Relaxed structures: Nb5Ge

In Nb5Ge, a fraction x of the Ge atoms was replaced by Ga. Every composition used one cell of 12 atoms with 2 of these sites, and the atoms and the lattice relaxed.

Nb5Ge (P2/m), relaxed in r2SCAN (our DFT code):
{"group": "P2/m", "cell": {"a": 4.43, "b": 3.471, "c": 7.166, "beta": 107.99}, "sites": [["Ge", "1e", 0.5, 0.5, 0], ["Nb", "1a", 0, 0, 0], ["Nb", "2m", 0.3333, 0, 0.6666], ["Nb", "2n", 0.1601, 0.5, 0.3199]]}

Nb5Ge (P2/m), relaxed in PBEsol (our DFT code):
{"group": "P2/m", "cell": {"a": 4.4, "b": 3.424, "c": 7.12, "beta": 107.93}, "sites": [["Ge", "1e", 0.5, 0.5, 0], ["Nb", "1a", 0, 0, 0], ["Nb", "2m", 0.3326, 0, 0.6652], ["Nb", "2n", 0.1607, 0.5, 0.321]]}

Nb5Ge (P2/m), relaxed in HSE06 (our DFT code):
{"group": "P2/m", "cell": {"a": 4.408, "b": 3.465, "c": 7.141, "beta": 107.97}, "sites": [["Ge", "1e", 0.5, 0.5, 0], ["Nb", "1a", 0, 0, 0], ["Nb", "2m", 0.3337, 0, 0.6676], ["Nb", "2n", 0.1598, 0.5, 0.319]]}

Nb10GaGe (C2/m), relaxed in PBEsol (our DFT code):
{"group": "C2/m", "cell": {"a": 8.817, "b": 6.819, "c": 7.144, "beta": 108.11}, "sites": [["Ga", "2a", 0, 0, 0], ["Ge", "2b", 0, 0.5, 0], ["Nb", "4e", 0.25, 0.25, 0], ["Nb", "4i", 0.17, 0.5, 0.679], ["Nb", "4i", 0.1703, 0, 0.6789], ["Nb", "8j", 0.0836, 0.2502, 0.336]]}

Nb10GaGe (C2/m), relaxed in vdW-DF2 (VASP):
{"group": "C2/m", "cell": {"a": 9.121, "b": 7.039, "c": 7.372, "beta": 108.17}, "sites": [["Ga", "2a", 0, 0, 0], ["Ge", "2b", 0, 0.5, 0], ["Nb", "4e", 0.25, 0.25, 0], ["Nb", "4i", 0.1699, 0, 0.6778], ["Nb", "4i", 0.17, 0.5, 0.678], ["Nb", "8j", 0.0838, 0.25, 0.3368]]}

Nb10GaGe (C2/m), relaxed in HSE06 (our DFT code):
{"group": "C2/m", "cell": {"a": 8.838, "b": 6.876, "c": 7.186, "beta": 108.02}, "sites": [["Ga", "2a", 0, 0, 0], ["Ge", "2b", 0, 0.5, 0], ["Nb", "4e", 0.25, 0.25, 0], ["Nb", "4i", 0.1703, 0.5, 0.6809], ["Nb", "4i", 0.1709, 0, 0.6808], ["Nb", "8j", 0.0836, 0.2503, 0.3351]]}

Nb5Ga (P2/m), relaxed in PBEsol (our DFT code):
{"group": "P2/m", "cell": {"a": 4.426, "b": 3.398, "c": 7.139, "beta": 108.0}, "sites": [["Ga", "1e", 0.5, 0.5, 0], ["Nb", "1a", 0, 0, 0], ["Nb", "2m", 0.3314, 0, 0.6636], ["Nb", "2n", 0.1612, 0.5, 0.3215]]}

Nb5Ga (P2/m), relaxed in HSE06 (our DFT code):
{"group": "P2/m", "cell": {"a": 4.436, "b": 3.438, "c": 7.17, "beta": 107.99}, "sites": [["Ga", "1e", 0.5, 0.5, 0], ["Nb", "1a", 0, 0, 0], ["Nb", "2m", 0.3314, 0, 0.6635], ["Nb", "2n", 0.1599, 0.5, 0.3195]]}
